Relaxed structures: In

Films of In with (0001) faces were cut to different thicknesses. Each has the bulk's composition, and bare surfaces. The in-plane lattice was held at the bulk's, and all atoms relaxed.

The (0001) surface of In (P63/mmc), 7.9 Å film, relaxed in r2SCAN (VASP):
3
Lattice="3.378 0 0 -1.689 2.9254 0 0 0 18.2748" pbc="T T F"
In 0 1.95 6.506
In 1.689 0.975 9.137
In 0 1.95 11.769

The (0001) surface of In (P63/mmc), 7.9 Å film, relaxed in PBEsol (Quantum ESPRESSO):
3
Lattice="3.3375 0 0 -1.6688 2.8904 0 0 0 18.2748" pbc="T T F"
In 0 1.927 6.517
In 1.669 0.963 9.137
In 0 1.927 11.758

The (0001) surface of In (P63/mmc), 10.5 Å film, relaxed in r2SCAN (VASP):
4
Lattice="3.378 0 0 -1.689 2.9254 0 0 0 20.9122" pbc="T T F"
In 0 1.95 6.541
In 1.689 0.975 9.195
In 0 1.95 11.717
In 1.689 0.975 14.371

The (0001) surface of In (P63/mmc), 10.5 Å film, relaxed in PBEsol (Quantum ESPRESSO):
4
Lattice="3.3375 0 0 -1.6688 2.8904 0 0 0 20.9122" pbc="T T F"
In 0 1.927 6.569
In 1.669 0.963 9.2
In 0 1.927 11.713
In 1.669 0.963 14.343

The (0001) surface of In (P63/mmc), 13.2 Å film, relaxed in r2SCAN (VASP):
5
Lattice="3.378 0 0 -1.689 2.9254 0 0 0 23.5496" pbc="T T F"
In 0 1.95 6.51
In 1.689 0.975 9.163
In 0 1.95 11.775
In 1.689 0.975 14.387
In 0 1.95 17.04

The (0001) surface of In (P63/mmc), 13.2 Å film, relaxed in PBEsol (Quantum ESPRESSO):
5
Lattice="3.3375 0 0 -1.6688 2.8904 0 0 0 23.5496" pbc="T T F"
In 0 1.927 6.495
In 1.669 0.963 9.152
In 0 1.927 11.775
In 1.669 0.963 14.397
In 0 1.927 17.054

The (0001) surface of In (P63/mmc), 15.8 Å film, relaxed in r2SCAN (VASP):
6
Lattice="3.378 0 0 -1.689 2.9254 0 0 0 26.187" pbc="T T F"
In 0 1.95 6.428
In 1.689 0.975 9.106
In 0 1.95 11.747
In 1.689 0.975 14.44
In 0 1.95 17.081
In 1.689 0.975 19.759

The (0001) surface of In (P63/mmc), 15.8 Å film, relaxed in PBEsol (Quantum ESPRESSO):
6
Lattice="3.3375 0 0 -1.6688 2.8904 0 0 0 26.187" pbc="T T F"
In 0 1.927 6.46
In 1.669 0.963 9.121
In 0 1.927 11.754
In 1.669 0.963 14.433
In 0 1.927 17.066
In 1.669 0.963 19.727
